Crystal record: In4Al4P4Sb3As (R3m)

In4Al4P4Sb3As was derived from InAlPAs (R3m; itself made from AlAs by substitution) by replacing 75% of the As by Sb in an ordered pattern.

VASP relaxed the cell in PBE, with PBE PAW potentials (Al, P, As, In_d, Sb), a 450 eV cutoff, Gaussian smearing of 0.02 eV. That geometry also served for the hybrid HSE06@PBE (GPAW). A copy was also relaxed with the machine-learned potential PET-MAD-S 1.6.

Computing times, on virtual CPUs of a shared Intel Xeon (Granite Rapids) server
Method | k-points | One run
PBE (VASP) | 4×4×4 | not given
HSE06@PBE (GPAW) | 2×2×2 | 2.3 min on 4 CPUs
PET-MAD-S 1.6 | n/a | under 1 s on 1 CPU
One run is the wall time to compute the 16-atom cell from scratch, at fixed geometry with those k-points, plus any analysis of its bands, orbitals and charges, which differs between methods.

The formation energy's elemental references include orthorhombic P.

The crystal is trigonal (R3m). Its primitive cell in extended XYZ format, in Å:
16
Lattice="-4.2699 2.4652 -6.9334 4.2699 2.4652 -6.9334 0 -4.9305 -6.9334" pbc="T T T"
Al -2.045 1.181 -3.584
Al 0 0 -10.551
Al 0 -2.361 -3.584
Al 2.045 1.181 -3.584
P 2.129 1.229 -5.963
P 0 -2.459 -5.963
P 0 0 -12.913
P -2.129 1.229 -5.963
Sb 0 2.473 -9.627
Sb -2.142 -1.237 -9.627
Sb 2.142 -1.237 -9.627
As 0 0 -2.693
In 0 0 -20.718
In -2.139 1.235 -13.735
In 2.139 1.235 -13.735
In 0 -2.47 -13.735

Property | PBE | HSE06@PBE | PET-MAD-S 1.6
Band gap (eV) | 0.19 | 0.78 | n/a
Formation energy (eV/atom) | −0.262 | n/a | −0.374
Volume per atom (Å³) | 27.37 | n/a | 26.64
Bulk modulus (GPa) | n/a | n/a | 59

The PBE gap is so narrow that the bands may be crossed or inverted.

At 0 K, PBE in our DFT code finds no imaginary vibration at the zone centre. Its PBE energy of mixing from InAlPAs and InAlPSb in the R3m structure is +6 meV/atom.